Relaxed structures: RhAsSe

In RhAsSe, every Se atom was replaced by S or Te. Each began in the structure of RhAsSe, and the atoms and the lattice relaxed within its symmetry.

RhAsSe (P213), relaxed in r2SCAN+D3(BJ)-ATM (our DFT code):
{"group": "P2_13", "cell": {"a": 5.949}, "sites": [["As", "4a", 0.1317, 0.8683, 0.3683], ["Rh", "4a", 0.2451, 0.2451, 0.2451], ["Se", "4a", 0.1327, 0.3673, 0.6327]]}

RhAsSe (P213), relaxed in MS-B86bl (VASP):
{"group": "P2_13", "cell": {"a": 5.953}, "sites": [["As", "4a", 0.1308, 0.8692, 0.3692], ["Rh", "4a", 0.2457, 0.2457, 0.2457], ["Se", "4a", 0.1321, 0.3679, 0.6321]]}

RhAsS (P213), relaxed in MS-B86bl (VASP):
{"group": "P2_13", "cell": {"a": 5.8}, "sites": [["As", "4a", 0.1337, 0.8663, 0.3663], ["Rh", "4a", 0.2469, 0.7469, 0.7531], ["S", "4a", 0.1367, 0.3633, 0.6367]]}

RhAsTe (P213), relaxed in PBEsol (Quantum ESPRESSO):
{"group": "P2_13", "cell": {"a": 6.169}, "sites": [["As", "4a", 0.1267, 0.8733, 0.3733], ["Rh", "4a", 0.2377, 0.2377, 0.2377], ["Te", "4a", 0.1266, 0.3734, 0.6266]]}

RhAsTe (P213), relaxed in LDA (VASP):
{"group": "P2_13", "cell": {"a": 6.122}, "sites": [["As", "4a", 0.1266, 0.8734, 0.3734], ["Rh", "4a", 0.2389, 0.2389, 0.2389], ["Te", "4a", 0.1263, 0.3737, 0.6263]]}

RhAsTe (P213), relaxed in r2SCAN+D3(BJ)-ATM (our DFT code):
{"group": "P2_13", "cell": {"a": 6.181}, "sites": [["As", "4a", 0.1278, 0.8722, 0.3722], ["Rh", "4a", 0.2392, 0.2392, 0.2392], ["Te", "4a", 0.128, 0.372, 0.628]]}

RhAsTe (P213), relaxed in MS-B86bl (VASP):
{"group": "P2_13", "cell": {"a": 6.17}, "sites": [["As", "4a", 0.127, 0.873, 0.373], ["Rh", "4a", 0.2392, 0.2392, 0.2392], ["Te", "4a", 0.1268, 0.3732, 0.6268]]}

RhAsTe (P213), held on the lattice of RhAsSe, relaxed in r2SCAN (our DFT code):
{"group": "P2_13", "cell": {"a": 5.969}, "sites": [["As", "4a", 0.1272, 0.8728, 0.3728], ["Rh", "4a", 0.2387, 0.2387, 0.2387], ["Te", "4a", 0.1268, 0.3732, 0.6268]]}

RhAsTe (P213), held on the lattice of RhAsSe, relaxed in PBEsol (Quantum ESPRESSO):
{"group": "P2_13", "cell": {"a": 5.926}, "sites": [["As", "4a", 0.1261, 0.8739, 0.3739], ["Rh", "4a", 0.2369, 0.2369, 0.2369], ["Te", "4a", 0.1253, 0.3747, 0.6253]]}

RhAsTe (P213), held on the lattice of RhAsSe, relaxed in MS-B86bl (VASP):
{"group": "P2_13", "cell": {"a": 5.952}, "sites": [["As", "4a", 0.1261, 0.8739, 0.3739], ["Rh", "4a", 0.2392, 0.2392, 0.2392], ["Te", "4a", 0.1257, 0.3743, 0.6257]]}
